Relaxed structures from a DFT study of interstitial P in AlN (P63mc)

They can include metastable forms and reference structures, such as a clean host or a free molecule. Learned potentials proposed many of the starting structures, and made any amorphous part.

A periodic cell (Al32N32P, charge -1), relaxed in HSE06:
65
Lattice="7.7677 2.6908 -4.9791 -1.5535 8.0724 -4.9791 7.7677 2.6908 4.9791" pbc="T T T"
N 4.709 9.828 -8.056
N 7.685 9.811 -8.075
Al 6.174 8.911 -7.446
N 3.043 9.074 -5.777
N 4.706 6.229 -5.716
Al 3.024 7.2 -5.653
N 7.737 6.231 -5.556
N 6.145 8.927 -5.545
N 9.148 8.86 -5.348
Al 10.791 9.892 -5.252
N 10.863 11.83 -5.348
Al 4.654 4.502 -4.953
Al 6.175 7.138 -4.952
Al 7.757 4.468 -4.936
Al 9.282 7.087 -4.934
Al 4.571 9.779 -4.945
Al 7.657 9.864 -4.934
Al 12.465 12.601 -4.934
P 3.42 6.972 -3.534
N 10.861 4.55 -3.096
N 9.359 7.118 -3.077
N 12.437 7.139 -3.098
N 13.998 9.843 -3.099
N 7.66 9.901 -3.077
N 4.777 4.309 -3.045
N 7.809 4.438 -3.035
N 1.507 4.478 -3.026
N 6.404 7.129 -3.044
N 4.623 9.876 -3.026
N 10.842 9.862 -3.029
Al 9.217 8.933 -2.678
Al 10.834 11.733 -2.678
Al 12.449 8.934 -2.606
Al 9.386 3.527 -2.491
Al 3.105 3.612 -2.477
Al 10.885 6.308 -2.467
Al 6.173 8.925 -2.477
Al 6.302 3.477 -2.43
Al 5.007 6.055 -2.41
Al 7.887 6.224 -2.43
Al 1.328 6.196 -2.3
Al 3.046 9.172 -2.3
N 2.557 7.47 -2.135
N 9.178 8.938 -0.798
N 1.534 0.885 -0.559
N 3.088 3.595 -0.592
N 9.317 3.567 -0.593
N 4.698 6.234 -0.559
N 10.857 6.324 -0.565
N 13.988 6.294 -0.577
N 6.178 8.947 -0.592
N 6.23 3.536 -0.542
N 7.8 6.256 -0.542
Al 3.101 1.794 -0.025
Al 4.659 4.435 0.006
Al 7.767 4.462 0.022
Al 10.801 4.547 0.045
Al 6.236 7.167 0.005
Al 9.332 7.262 0.033
Al 7.744 9.836 -0.025
N 7.749 4.473 1.911
N 10.771 4.527 1.902
Al 6.22 3.593 2.512
Al 9.282 3.587 2.523
Al 7.746 6.236 2.511

A periodic cell (Al32N32P, charge -2, net moment 1 μB), relaxed in HSE06:
65
Lattice="7.7677 2.6908 -4.9791 -1.5535 8.0724 -4.9791 7.7677 2.6908 4.9791" pbc="T T T"
N 7.703 9.8 -8.084
N 4.705 9.866 -8.039
Al 6.169 8.936 -7.457
N 3.041 9.06 -5.761
N 4.706 6.228 -5.718
N 7.736 6.226 -5.576
Al 3.036 7.193 -5.583
N 6.145 8.94 -5.567
N 9.138 8.853 -5.351
N 10.864 11.841 -5.35
Al 10.78 9.897 -5.234
Al 4.643 4.487 -4.971
Al 7.77 4.46 -4.964
Al 6.182 7.154 -4.971
Al 9.264 7.083 -4.918
Al 4.572 9.772 -4.944
Al 7.653 9.862 -4.936
Al 12.46 12.618 -4.917
P 3.495 6.929 -3.462
N 4.717 4.248 -3.106
N 7.878 4.398 -3.099
N 10.881 4.539 -3.105
N 9.323 7.104 -3.061
N 12.418 7.144 -3.092
N 6.427 7.21 -3.106
N 7.662 9.912 -3.079
N 13.985 9.855 -3.093
N 1.505 4.476 -3.026
N 4.625 9.879 -3.026
N 10.828 9.87 -3.045
Al 9.213 8.928 -2.665
Al 10.837 11.739 -2.665
Al 12.427 8.947 -2.611
Al 9.407 3.515 -2.504
Al 3.093 3.604 -2.482
Al 10.859 6.299 -2.478
Al 6.174 8.938 -2.481
Al 6.301 3.579 -2.413
Al 5.152 5.971 -2.363
Al 7.799 6.172 -2.414
Al 1.343 6.189 -2.302
Al 3.059 9.163 -2.301
N 2.568 7.464 -2.121
N 9.19 8.947 -0.782
N 1.546 0.878 -0.582
N 3.081 3.596 -0.589
N 9.313 3.57 -0.598
N 10.845 6.318 -0.589
N 13.991 6.297 -0.597
N 6.174 8.953 -0.589
N 6.218 3.512 -0.505
N 4.662 6.255 -0.509
N 7.816 6.278 -0.505
Al 3.101 1.794 -0.028
Al 4.656 4.447 0.009
Al 7.75 4.471 0.011
Al 10.802 4.551 0.044
Al 6.226 7.164 0.008
Al 9.339 7.265 0.035
Al 7.744 9.837 -0.028
N 7.743 4.476 1.904
N 10.763 4.518 1.901
Al 6.209 3.597 2.498
Al 9.281 3.589 2.512
Al 7.738 6.245 2.498

A periodic cell (Al32N32P, charge -3), relaxed in HSE06:
65
Lattice="7.7677 2.6908 -4.9791 -1.5535 8.0724 -4.9791 7.7677 2.6908 4.9791" pbc="T T T"
N 8.037 9.822 -8.007
P 5.091 9.65 -7.871
Al 6.8 8.661 -7.215
N 10.856 11.613 -5.691
N 7.852 6.247 -5.557
N 4.714 6.266 -5.552
N 9.416 8.956 -5.558
N 3.091 8.968 -5.547
N 6.407 8.887 -5.392
Al 4.726 9.858 -5.13
Al 3.167 7.179 -4.995
Al 9.394 7.163 -4.991
Al 12.281 12.671 -5.009
Al 7.768 4.462 -4.931
Al 0.004 7.137 -4.909
Al 6.27 7.098 -4.9
Al 7.888 9.9 -4.9
Al 10.921 9.922 -4.932
Al 4.673 4.361 -4.822
N 4.681 9.884 -3.152
N 1.664 4.451 -3.073
N 10.857 4.525 -3.111
N 9.335 7.198 -3.103
N 12.41 7.216 -3.11
N 3.201 7.26 -3.112
N 7.791 4.536 -3.048
N 6.295 7.213 -3.031
N 14.181 9.701 -3.028
N 7.801 9.822 -3.031
N 10.867 9.868 -3.049
N 4.672 4.849 -2.914
Al 3.315 3.496 -2.597
Al 3.1 9.024 -2.563
Al 9.349 3.565 -2.463
Al 6.108 3.716 -2.517
Al 1.794 6.248 -2.481
Al 7.816 6.302 -2.453
Al 10.879 6.306 -2.509
Al 6.23 8.989 -2.505
Al 9.351 8.962 -2.453
Al 12.487 9.002 -2.462
Al 10.736 11.738 -2.522
Al 4.724 6.506 -2.367
N 10.837 6.33 -0.666
N 14.038 6.362 -0.71
N 3.168 3.582 -0.62
N 6.233 3.647 -0.566
N 9.384 3.591 -0.573
N 7.804 6.295 -0.563
N 6.243 8.982 -0.629
N 9.351 8.974 -0.564
N 1.525 0.848 -0.481
N 4.714 6.37 -0.482
Al 3.104 1.796 -0.026
Al 4.682 4.53 -0.024
Al 7.821 4.476 -0.014
Al 9.361 7.183 0.008
Al 6.275 7.235 0.07
Al 11.011 4.578 0.156
N 12.444 5.397 1.177
N 7.766 4.406 1.868
N 10.585 4.338 2.067
Al 6.188 3.611 2.417
Al 7.94 6.13 2.499
Al 9.179 3.463 2.614

A periodic cell (Al32N32P, charge -2, net moment 1 μB), relaxed in HSE06:
65
Lattice="7.7677 2.6908 -4.9791 -1.5535 8.0724 -4.9791 7.7677 2.6908 4.9791" pbc="T T T"
N 7.982 9.831 -8.014
P 4.963 9.749 -7.925
Al 6.708 8.714 -7.258
N 10.873 11.59 -5.708
N 7.846 6.26 -5.551
N 9.402 8.955 -5.552
N 4.716 6.256 -5.548
N 3.084 8.962 -5.53
N 6.365 8.91 -5.435
Al 4.708 9.869 -5.106
Al 12.355 12.623 -5.143
Al 3.164 7.161 -4.988
Al 9.392 7.164 -4.977
Al 7.781 4.472 -4.936
Al 0.012 7.142 -4.927
Al 6.265 7.111 -4.917
Al 7.873 9.896 -4.916
Al 10.92 9.902 -4.943
Al 4.728 4.36 -4.834
N 1.653 4.459 -3.057
N 10.86 4.525 -3.092
N 3.178 7.236 -3.112
N 9.357 7.192 -3.079
N 12.408 7.215 -3.088
N 4.679 9.885 -3.142
N 10.863 9.865 -3.052
N 7.804 4.557 -3.046
N 6.284 7.203 -3.043
N 14.143 9.747 -3.035
N 7.8 9.835 -3.043
N 4.664 4.799 -2.944
Al 3.286 3.51 -2.553
Al 3.098 9.004 -2.577
Al 9.349 3.576 -2.457
Al 1.748 6.254 -2.474
Al 7.825 6.321 -2.452
Al 10.895 6.296 -2.463
Al 6.237 8.983 -2.527
Al 9.345 8.957 -2.456
Al 12.476 9 -2.456
Al 10.688 11.678 -2.472
Al 6.162 3.807 -2.444
Al 4.707 6.476 -2.391
N 14.06 6.353 -0.718
N 6.254 8.972 -0.651
N 3.169 3.582 -0.606
N 9.391 3.592 -0.569
N 7.818 6.3 -0.562
N 10.889 6.296 -0.589
N 9.354 8.963 -0.566
N 1.537 0.856 -0.495
N 6.239 3.661 -0.536
N 4.714 6.351 -0.502
Al 3.1 1.801 0
Al 4.676 4.53 0.006
Al 7.838 4.49 0.003
Al 9.378 7.175 0.029
Al 11.032 4.522 0.144
Al 6.274 7.222 0.051
N 12.602 5.273 1.211
N 7.766 4.439 1.876
N 10.6 4.375 2.041
Al 6.198 3.622 2.409
Al 7.912 6.169 2.507
Al 9.185 3.49 2.597

A periodic cell (Al32N32P, charge -4, net moment 1 μB), relaxed in HSE06:
65
Lattice="7.7677 2.6908 -4.9791 -1.5535 8.0724 -4.9791 7.7677 2.6908 4.9791" pbc="T T T"
N 8.038 9.902 -8.062
P 5.147 9.616 -7.841
Al 6.897 8.605 -7.193
N 10.868 11.616 -5.685
N 7.837 6.221 -5.51
N 4.705 6.263 -5.546
N 3.085 8.967 -5.535
N 9.431 8.982 -5.51
N 6.369 8.909 -5.35
Al 4.718 9.863 -5.114
Al 3.15 7.171 -4.977
Al 9.37 7.177 -4.997
Al 12.3 12.661 -4.985
Al 7.767 4.451 -4.925
Al 6.263 7.11 -4.899
Al 0.005 7.153 -4.927
Al 7.874 9.901 -4.899
Al 10.929 9.928 -4.925
Al 4.687 4.354 -4.819
N 1.744 4.404 -3.136
N 10.858 4.534 -3.114
N 3.159 7.234 -3.095
N 9.331 7.2 -3.101
N 12.403 7.21 -3.115
N 14.112 9.659 -3.082
N 4.663 9.895 -3.138
N 7.79 4.532 -3.041
N 6.276 7.214 -3.025
N 7.79 9.838 -3.026
N 10.87 9.868 -3.041
N 4.704 4.835 -2.92
Al 3.337 3.485 -2.608
Al 3.088 9.01 -2.558
Al 0.167 3.552 -2.457
Al 9.348 3.577 -2.465
Al 6.125 3.686 -2.516
Al 1.694 6.196 -2.457
Al 7.803 6.301 -2.466
Al 10.881 6.304 -2.519
Al 6.218 8.997 -2.516
Al 9.345 8.972 -2.466
Al 12.476 8.996 -2.465
Al 10.77 11.734 -2.518
Al 4.696 6.494 -2.381
N 10.863 6.314 -0.681
N 14.041 6.351 -0.706
N 3.158 3.587 -0.624
N 9.382 3.601 -0.567
N 6.231 3.652 -0.555
N 7.808 6.299 -0.582
N 6.241 8.983 -0.637
N 9.348 8.968 -0.582
N 1.523 0.863 -0.507
N 4.701 6.366 -0.507
Al 3.096 1.798 -0.028
Al 4.676 4.536 -0.028
Al 7.819 4.494 0.002
Al 9.381 7.17 -0.019
Al 6.262 7.226 0.052
Al 11.026 4.571 0.16
N 12.479 5.38 1.188
N 7.769 4.455 1.885
N 10.617 4.316 2.059
Al 6.194 3.629 2.421
Al 9.178 3.493 2.599

A periodic cell (Al32N32P, charge +5), relaxed in DD-RSH-CAM:
65
Lattice="7.7677 2.6908 -4.9791 -1.5535 8.0724 -4.9791 7.7677 2.6908 4.9791" pbc="T T T"
N 4.664 9.87 -8.074
N 7.75 9.824 -8.001
Al 6.186 8.93 -7.443
N 4.661 6.263 -5.566
N 3.106 8.925 -5.607
N 6.205 8.873 -5.555
N 9.3 8.965 -5.596
N 10.884 11.694 -5.611
N 7.804 5.979 -5.282
Al 9.351 7.229 -5.105
Al 4.695 4.524 -4.967
Al 3.101 7.158 -4.992
Al 4.653 9.8 -4.997
Al 10.849 9.879 -4.994
Al 12.449 12.571 -4.979
Al 6.183 7.1 -4.909
Al -0.057 7.182 -4.923
Al 7.732 9.701 -4.95
Al 8.903 5.127 -3.86
N 1.589 4.48 -3.087
N 4.68 4.477 -3.09
N 10.689 4.496 -3.125
N 9.236 7.014 -3.117
N 3.069 7.174 -3.101
N 12.381 7.18 -3.105
N 4.606 9.842 -3.114
N 7.732 9.797 -3.081
N 10.839 9.835 -3.103
N 13.915 9.865 -3.09
N 6.17 7.185 -3.01
Al 6.16 3.545 -2.467
Al 3.124 3.578 -2.506
N 7.844 4.524 -2.493
Al 1.557 6.256 -2.511
Al 4.609 6.272 -2.487
Al 10.895 6.3 -2.461
Al 3.081 8.942 -2.525
Al 6.153 8.986 -2.474
Al 9.301 8.974 -2.493
Al 12.394 8.964 -2.481
Al 10.89 11.621 -2.521
Al 9.417 3.38 -2.214
Al 7.636 6.461 -2.216
P -0.023 1.777 -0.956
N 14.1 6.352 -0.682
N 3.076 3.56 -0.599
Al 7.726 4.461 -0.556
N 4.611 6.27 -0.605
N 10.918 6.298 -0.6
N 6.198 9.003 -0.591
N 9.276 9.001 -0.604
N 6.157 3.537 -0.537
N 1.318 1.067 -0.313
N 9.34 3.542 -0.288
N 7.744 6.318 -0.293
Al 3.183 1.769 -0.141
Al 4.624 4.495 -0.012
Al 10.981 4.547 0.018
Al 6.052 7.249 0.019
Al 9.424 7.252 0.011
Al 9.358 3.543 1.832
Al 7.747 6.32 1.815
N 10.909 4.491 1.899
Al 6.089 3.526 2.334
N 7.785 4.49 2.345

A periodic cell (Al32N32P, charge +4, net moment 1 μB), relaxed in DD-RSH-CAM:
65
Lattice="7.7677 2.6908 -4.9791 -1.5535 8.0724 -4.9791 7.7677 2.6908 4.9791" pbc="T T T"
N 4.648 9.895 -7.992
N 7.669 10.128 -7.826
Al 3.088 8.97 -7.397
Al 6.133 8.969 -7.342
Al 7.706 4.575 -5.838
N 4.657 6.304 -5.562
N 7.763 6.362 -5.636
N 3.052 8.983 -5.514
N 6.192 8.973 -5.47
N 9.303 9.005 -5.539
N 10.9 11.691 -5.525
Al 6.195 7.148 -4.96
Al 3.107 7.189 -4.955
Al 9.313 7.176 -4.979
Al 10.892 9.9 -4.963
Al 12.457 12.582 -4.953
Al 4.672 4.536 -4.947
Al 7.755 9.761 -4.885
Al 4.61 9.865 -4.946
P 8.387 3.078 -3.84
N 1.563 4.58 -3.085
N 6.226 7.114 -3.079
N 9.315 7.142 -3.088
N 3.1 7.203 -3.055
N 12.394 7.225 -3.072
N 4.628 9.859 -3.084
N 10.9 9.905 -3.081
N 13.968 9.956 -3.093
N 4.672 4.494 -3.044
N 10.89 4.515 -2.928
N 7.774 9.855 -2.876
N 7.912 4.308 -2.85
Al -0.002 3.79 -2.544
Al 1.577 6.342 -2.471
Al 4.647 6.274 -2.465
Al 7.783 6.287 -2.476
Al 6.098 8.89 -2.55
Al 9.466 8.902 -2.545
Al 12.44 9.006 -2.476
Al 3.099 3.645 -2.432
Al 6.126 3.576 -2.359
Al 10.887 6.328 -2.438
Al 3.126 8.968 -2.434
Al 9.54 3.747 -1.946
Al 7.798 9.808 -0.86
N 6.191 8.97 -0.659
N 9.373 8.961 -0.655
N 4.65 6.298 -0.578
N 7.767 6.282 -0.564
N 13.948 6.288 -0.631
N 3.076 3.577 -0.546
N 6.178 3.607 -0.488
N 10.884 6.319 -0.55
N 1.434 0.855 -0.225
N 9.334 3.623 -0.13
Al 4.601 4.527 0.03
Al 6.19 7.212 -0.011
Al 9.332 7.211 0.007
Al 3.126 1.834 0.138
Al 7.639 4.565 0.097
Al 11.057 4.617 0.129
Al 9.363 3.64 1.864
N 10.917 4.552 1.981
N 7.737 4.538 2.109
Al 6.073 3.537 2.449

A periodic cell (Al32N32P, charge +3), relaxed in DD-RSH-CAM:
65
Lattice="7.7677 2.6908 -4.9791 -1.5535 8.0724 -4.9791 7.7677 2.6908 4.9791" pbc="T T T"
N 4.614 9.823 -8.199
N 7.804 9.825 -8.166
Al 6.197 9.106 -7.403
Al 7.768 4.534 -5.63
N 4.657 6.295 -5.591
N 3.173 8.99 -5.611
N 9.294 8.973 -5.562
N 10.772 11.623 -5.606
N 7.786 6.332 -5.518
N 6.22 8.898 -5.453
Al 12.379 12.405 -5.083
Al 3.117 7.191 -4.992
Al 10.849 9.841 -4.981
Al 6.204 7.125 -4.911
Al 9.349 7.186 -4.949
Al 4.687 9.792 -4.874
Al 7.764 9.779 -4.871
Al 6.141 3.573 -3.369
Al 9.39 3.575 -3.365
N 4.607 4.511 -3.169
N 10.922 4.516 -3.18
N 1.566 4.502 -3.062
N 9.301 7.139 -3.063
N 3.116 7.171 -3.098
N 12.437 7.178 -3.066
N 10.869 9.857 -3.095
N 6.228 7.111 -3.03
N 4.642 9.839 -2.996
N 7.78 9.833 -2.995
N 13.965 9.944 -3.04
N 7.767 4.398 -2.757
Al 3.112 3.601 -2.506
Al 1.569 6.305 -2.492
Al 4.654 6.268 -2.479
Al 10.853 6.267 -2.516
Al 3.06 8.928 -2.501
Al 6.212 8.908 -2.493
Al 9.364 8.929 -2.487
Al 12.434 9.009 -2.495
Al 10.892 11.649 -2.535
Al -0.013 3.813 -2.396
Al 7.768 6.289 -2.37
P 7.756 3.318 -1.422
N 3.167 3.636 -0.617
N 10.819 6.24 -0.624
N 4.664 6.281 -0.579
N 6.197 8.937 -0.633
N 9.368 8.95 -0.615
N 7.759 6.314 -0.453
N 1.595 0.889 -0.424
N 6.451 3.634 -0.353
N 9.072 3.616 -0.365
N 13.941 6.269 -0.427
Al 3.257 1.878 -0.087
Al 12.274 7.242 -0.082
Al 7.777 9.711 -0.08
Al 4.706 4.521 -0.003
Al 10.817 4.477 -0.017
Al 9.332 7.2 0.029
Al 6.181 7.202 0.051
Al 7.769 4.724 0.477
N 10.852 4.476 1.904
N 7.762 4.514 2.322
Al 6.109 3.524 2.543
Al 9.419 3.514 2.546

A periodic cell (Al32N32P, charge +2, net moment 1 μB), relaxed in DD-RSH-CAM:
65
Lattice="7.7677 2.6908 -4.9791 -1.5535 8.0724 -4.9791 7.7677 2.6908 4.9791" pbc="T T T"
N 4.66 9.866 -8.05
N 7.732 9.921 -8.11
Al 6.21 8.982 -7.48
Al 9.058 7.358 -6.017
N 7.581 6.247 -5.831
N 9.309 9.108 -5.729
N 4.656 6.264 -5.561
N 3.132 8.96 -5.574
N 6.23 8.971 -5.578
N 10.905 11.659 -5.542
Al 7.809 4.524 -4.976
Al 3.146 7.178 -4.997
Al 6.193 7.18 -5.004
Al 4.677 9.861 -4.971
Al 7.768 9.881 -4.99
Al 10.876 9.86 -4.99
Al 12.449 12.565 -4.963
Al 4.734 4.5 -4.914
P 9.554 6.247 -4.209
N 3.182 7.215 -3.121
N 6.268 7.154 -3.083
N 7.819 9.823 -3.09
N 10.871 9.843 -3.085
N 4.702 9.858 -3.077
N 13.911 9.902 -3.143
N 4.68 4.488 -3.029
N 7.745 4.492 -3.026
N 10.945 4.478 -3.012
N 12.481 7.161 -3.027
N 1.531 4.521 -2.933
N 9.495 7.089 -2.804
Al 3.171 3.548 -2.561
Al 1.574 6.501 -2.648
Al 6.217 3.562 -2.462
Al 9.321 3.61 -2.467
Al 4.684 6.279 -2.483
Al 3.193 8.963 -2.452
Al 6.247 8.959 -2.508
Al 12.425 8.969 -2.474
Al 10.903 11.639 -2.49
Al 9.36 8.989 -2.441
Al 7.707 6.228 -2.348
Al 11.103 6.206 -2.229
N 1.569 0.878 -0.61
N 6.201 3.577 -0.575
N 9.338 3.599 -0.581
N 4.655 6.27 -0.596
N 14.019 6.28 -0.561
N 6.214 8.972 -0.622
N 3.079 3.634 -0.497
N 7.769 6.279 -0.481
N 9.331 8.96 -0.536
N 10.925 6.264 -0.403
Al 3.135 1.676 0.028
Al 7.773 4.434 -0.011
Al 6.17 7.212 -0.021
Al 9.338 7.179 0.046
Al 7.738 9.867 -0.033
Al 10.9 4.435 0.053
Al 4.712 4.516 0.053
N 7.793 4.411 1.853
N 10.89 4.461 1.942
Al 7.599 6.182 2.274
Al 6.273 3.556 2.522
Al 9.34 3.554 2.487

A periodic cell (Al32N32P, charge +1), relaxed in DD-RSH-CAM:
65
Lattice="7.7677 2.6908 -4.9791 -1.5535 8.0724 -4.9791 7.7677 2.6908 4.9791" pbc="T T T"
Al 8.38 11.307 -8.425
N 4.676 9.884 -8.035
Al 6.227 8.969 -7.455
N 3.198 8.923 -5.633
N 6.227 8.992 -5.551
N 9.274 9.004 -5.554
N 4.668 6.274 -5.524
N 7.755 6.275 -5.496
N 10.822 11.683 -5.541
Al 3.121 7.157 -4.981
Al 10.844 9.875 -4.976
Al 4.648 4.494 -4.936
Al 7.717 4.504 -4.891
Al 6.2 7.192 -4.945
Al 9.292 7.197 -4.949
Al 4.673 9.871 -4.936
Al 7.729 9.874 -4.921
Al 12.402 12.572 -4.94
N 0.057 6.91 -3.251
N 3.078 7.18 -3.065
N 6.183 7.209 -3.054
N 9.293 7.199 -3.083
N 10.882 9.859 -3.094
N 1.539 4.428 -3.046
N 4.624 4.496 -3.047
N 12.374 7.171 -3.004
N 4.728 9.892 -3.043
N 7.777 9.886 -2.998
N 13.939 9.856 -3.012
N 7.564 4.575 -2.925
Al 3.091 3.611 -2.484
Al 1.573 6.191 -2.463
Al 4.653 6.281 -2.459
Al 3.217 8.979 -2.473
Al 6.206 8.971 -2.478
Al 9.361 8.961 -2.506
Al 10.925 11.62 -2.506
Al -0.033 3.607 -2.407
Al 6.107 3.575 -2.391
Al 10.787 6.183 -2.45
Al 7.732 6.379 -2.39
Al 12.402 8.95 -2.438
P 9.018 4.368 -1.915
N 3.079 3.664 -0.619
N 4.618 6.282 -0.562
N 6.13 8.936 -0.601
N 9.366 8.913 -0.628
N 6.144 3.602 -0.493
N 7.684 6.324 -0.47
N 10.885 6.268 -0.516
N 13.974 6.281 -0.516
N 1.613 0.851 -0.352
N 9.137 3.677 -0.348
Al 3.311 1.904 -0.188
Al 7.745 9.634 -0.136
Al 9.312 7.143 0.041
Al 4.597 4.511 0.082
Al 10.869 4.523 0.118
Al 6.129 7.184 0.076
Al 7.588 4.564 0.234
N 3.476 1.85 1.625
N 10.872 4.466 2.014
N 7.729 4.491 2.082
Al 6.155 3.587 2.574
Al 9.306 3.587 2.58

A periodic cell (Al32N32P, net moment 1 μB), relaxed in DD-RSH-CAM:
65
Lattice="7.7677 2.6908 -4.9791 -1.5535 8.0724 -4.9791 7.7677 2.6908 4.9791" pbc="T T T"
N 4.689 9.828 -8.058
N 7.67 9.832 -8.064
Al 6.16 8.919 -7.449
N 4.711 6.226 -5.693
Al 3.04 7.191 -5.695
N 3.055 9.056 -5.733
N 7.76 6.235 -5.57
N 6.153 8.931 -5.547
N 9.163 8.883 -5.368
N 10.85 11.805 -5.368
Al 10.806 9.883 -5.258
Al 4.672 4.474 -4.977
Al 7.761 4.466 -4.952
Al 6.209 7.136 -4.977
Al 4.588 9.808 -4.967
Al 9.292 7.102 -4.936
Al 7.66 9.871 -4.923
Al 12.457 12.585 -4.936
P 3.443 6.959 -3.523
N 4.758 4.323 -3.062
N 10.835 4.551 -3.084
N 6.383 7.139 -3.062
N 9.348 7.135 -3.078
N 12.437 7.132 -3.091
N 14.003 9.846 -3.091
N 7.666 9.895 -3.067
N 1.532 4.519 -3.042
N 7.783 4.453 -3.048
N 4.6 9.833 -3.042
N 10.848 9.858 -2.976
Al 9.216 8.935 -2.643
Al 12.467 8.924 -2.591
Al 10.832 11.733 -2.643
Al 3.104 3.607 -2.469
Al 9.345 3.551 -2.487
Al 10.871 6.315 -2.47
Al 6.176 8.927 -2.469
Al 6.285 3.481 -2.447
Al 5.051 6.03 -2.391
Al 7.875 6.236 -2.446
Al 1.277 6.214 -2.276
Al 3.006 9.207 -2.276
N 2.606 7.441 -2.201
N 9.199 8.935 -0.754
N 1.539 0.883 -0.559
N 6.223 3.548 -0.557
N 3.091 3.595 -0.587
N 9.311 3.571 -0.588
N 4.701 6.232 -0.559
N 7.787 6.255 -0.556
N 10.857 6.315 -0.568
N 13.996 6.273 -0.591
N 6.18 8.945 -0.586
Al 3.096 1.794 -0.015
Al 4.656 4.434 0.016
Al 7.762 4.465 0.016
Al 6.236 7.17 0.015
Al 9.316 7.232 0.012
Al 7.742 9.841 -0.016
Al 10.797 4.541 0.057
N 7.752 4.471 1.905
N 10.78 4.523 1.913
Al 6.223 3.576 2.499
Al 9.284 3.586 2.526
Al 7.762 6.242 2.499

A periodic cell (Al32N32P, charge -1), relaxed in DD-RSH-CAM:
65
Lattice="7.7677 2.6908 -4.9791 -1.5535 8.0724 -4.9791 7.7677 2.6908 4.9791" pbc="T T T"
N 4.706 9.826 -8.057
N 7.681 9.813 -8.074
Al 6.171 8.912 -7.448
N 3.044 9.071 -5.772
N 4.707 6.228 -5.713
N 7.74 6.23 -5.557
Al 3.027 7.199 -5.643
N 6.147 8.927 -5.546
N 9.148 8.86 -5.355
N 10.863 11.83 -5.355
Al 10.789 9.893 -5.265
Al 4.656 4.499 -4.955
Al 6.178 7.138 -4.955
Al 7.758 4.467 -4.939
Al 9.282 7.091 -4.935
Al 4.573 9.781 -4.946
Al 7.66 9.861 -4.933
Al 12.462 12.598 -4.935
P 3.419 6.973 -3.52
N 10.858 4.552 -3.095
N 9.358 7.121 -3.078
N 12.437 7.141 -3.098
N 13.996 9.842 -3.098
N 7.662 9.898 -3.078
N 4.778 4.308 -3.046
N 7.807 4.439 -3.037
N 1.505 4.479 -3.026
N 6.405 7.127 -3.046
N 4.622 9.877 -3.026
N 10.843 9.862 -3.019
Al 9.219 8.934 -2.668
Al 10.835 11.731 -2.668
Al 12.449 8.934 -2.599
Al 9.382 3.529 -2.489
Al 3.105 3.612 -2.476
Al 10.883 6.309 -2.469
Al 6.172 8.925 -2.476
Al 6.3 3.475 -2.433
Al 5.015 6.051 -2.411
Al 7.887 6.226 -2.433
Al 1.326 6.2 -2.303
Al 3.042 9.172 -2.302
N 2.547 7.476 -2.139
N 9.181 8.938 -0.793
N 1.535 0.884 -0.563
N 3.088 3.595 -0.591
N 9.317 3.567 -0.59
N 4.7 6.233 -0.563
N 10.857 6.323 -0.567
N 13.99 6.292 -0.578
N 6.178 8.947 -0.591
N 6.229 3.537 -0.545
N 7.798 6.256 -0.545
Al 3.1 1.795 -0.025
Al 4.659 4.436 0.007
Al 7.766 4.463 0.022
Al 10.805 4.546 0.047
Al 6.235 7.166 0.007
Al 9.331 7.259 0.032
Al 7.743 9.837 -0.025
N 7.748 4.473 1.91
N 10.774 4.526 1.902
Al 6.22 3.593 2.511
Al 9.283 3.587 2.52
Al 7.746 6.237 2.511

A periodic cell (Al32N32P, charge -2, net moment 1 μB), relaxed in DD-RSH-CAM:
65
Lattice="7.7677 2.6908 -4.9791 -1.5535 8.0724 -4.9791 7.7677 2.6908 4.9791" pbc="T T T"
N 7.698 9.8 -8.082
N 4.702 9.865 -8.041
Al 6.165 8.936 -7.46
N 3.044 9.054 -5.752
N 4.708 6.228 -5.719
N 7.74 6.225 -5.577
Al 3.042 7.19 -5.563
N 6.146 8.941 -5.569
N 9.136 8.853 -5.357
N 10.862 11.844 -5.356
Al 10.78 9.898 -5.245
Al 7.773 4.459 -4.966
Al 6.186 7.154 -4.975
Al 9.265 7.087 -4.918
Al 4.576 9.776 -4.943
Al 7.655 9.86 -4.933
Al 12.457 12.615 -4.918
P 3.482 6.936 -3.451
N 4.717 4.25 -3.111
N 7.876 4.399 -3.1
N 10.877 4.543 -3.103
N 9.323 7.105 -3.062
N 12.42 7.143 -3.094
N 6.425 7.21 -3.11
N 7.669 9.908 -3.077
N 13.985 9.855 -3.094
N 1.503 4.476 -3.023
N 4.623 9.88 -3.023
N 10.828 9.87 -3.036
Al 9.217 8.927 -2.652
Al 10.84 11.737 -2.652
Al 12.429 8.946 -2.61
Al 9.403 3.517 -2.503
Al 3.094 3.604 -2.483
Al 10.859 6.303 -2.481
Al 6.174 8.938 -2.483
Al 6.296 3.58 -2.419
Al 5.156 5.969 -2.366
Al 7.796 6.176 -2.419
Al 1.339 6.193 -2.303
Al 3.054 9.163 -2.303
N 2.554 7.473 -2.123
N 9.196 8.947 -0.773
N 1.548 0.877 -0.585
N 3.081 3.594 -0.589
N 9.313 3.569 -0.597
N 10.845 6.317 -0.59
N 13.994 6.294 -0.598
N 6.175 8.953 -0.589
N 6.218 3.512 -0.509
N 4.662 6.254 -0.515
N 7.815 6.278 -0.509
Al 3.101 1.795 -0.028
Al 4.656 4.449 0.007
Al 7.749 4.472 0.01
Al 10.804 4.551 0.046
Al 6.223 7.163 0.007
Al 12.412 7.175 0.004
Al 9.337 7.259 0.036
Al 7.744 9.836 -0.028
N 7.745 4.475 1.904
N 10.769 4.515 1.902
Al 6.211 3.597 2.497
Al 9.283 3.587 2.508
Al 7.739 6.242 2.497
